Relaxed structures: W3MoN4

One point defect at a time was put into W3MoN4: N vacancy (next to 6 W); W vacancy (site 2 of 3); W vacancy (site 3 of 3). The perfect cell has 24 atoms. Its lattice was held, and the atoms relaxed.

A neutral N vacancy (next to 6 W) in W3MoN4 (Cm), 24-atom cell, relaxed in PBE (VASP):
23
Lattice="3.8107 -4.3083 0.007 3.8107 4.3083 0.007 -1.1573 0 7.5584" pbc="T T T"
W 2.7 -1.432 0.969
W 6.562 0 0.963
W 2.7 1.432 0.969
N 4.906 -1.444 1.277
N 4.906 1.444 1.277
W 4.343 -2.886 2.836
W 4.322 0 2.843
W 4.343 2.886 2.836
N 2.701 -1.448 3.103
N 6.565 0 3.099
N 2.701 1.448 3.103
Mo 2.135 -2.876 4.729
Mo 2.12 0 4.717
Mo 2.135 2.876 4.729
N 4.273 0 5.043
N 4.291 -2.877 5.075
N 4.291 2.877 5.075
W 3.742 -1.445 6.608
W -0.07 0 6.63
W 3.742 1.445 6.608
N 2.116 -2.887 6.951
N 2.079 0 7.003
N 2.116 2.887 6.951

A neutral W vacancy (site 2 of 3) in W3MoN4 (Cm), 24-atom cell, relaxed in PBE (VASP):
23
Lattice="3.8107 -4.3083 0.007 3.8107 4.3083 0.007 -1.1573 0 7.5584" pbc="T T T"
W 2.718 -1.426 0.975
W 6.482 0 1.019
W 2.718 1.426 0.975
N 4.923 -1.446 1.22
N 4.923 1.446 1.22
N 1.09 0 1.269
W 4.326 -2.863 2.854
W 4.326 2.863 2.854
N 6.571 0 3.107
N 2.626 -1.458 3.162
N 2.626 1.458 3.162
Mo 2.11 -2.874 4.703
Mo 2.213 0 4.664
Mo 2.11 2.874 4.703
N 4.309 -2.871 5.022
N 4.309 2.871 5.022
N 4.25 0 5.142
W 3.757 -1.454 6.626
W -0.047 0 6.576
W 3.757 1.454 6.626
N 2.132 -2.887 6.951
N 2.101 0 6.987
N 2.132 2.887 6.951

A neutral W vacancy (site 3 of 3) in W3MoN4 (Cm), 24-atom cell, relaxed in PBE (VASP):
23
Lattice="3.8107 -4.3083 0.007 3.8107 4.3083 0.007 -1.1573 0 7.5584" pbc="T T T"
W 2.692 -1.42 0.927
W 6.589 0 0.911
W 2.692 1.42 0.927
N 4.923 -1.441 1.242
N 4.923 1.441 1.242
N 1.033 0 1.336
W 4.336 0 2.841
W 4.35 -2.854 2.882
W 4.35 2.854 2.882
N 2.746 -1.423 3.105
N 6.533 0 3.142
N 2.746 1.423 3.105
Mo 2.125 -2.879 4.727
Mo 2.125 2.879 4.727
Mo 2.065 0 4.804
N 4.326 -2.848 5.015
N 4.326 2.848 5.015
N 4.29 0 5.068
W 3.744 -1.448 6.613
W 3.744 1.448 6.613
N 2.143 0 6.931
N 2.031 -2.837 7.002
N 2.031 2.837 7.002
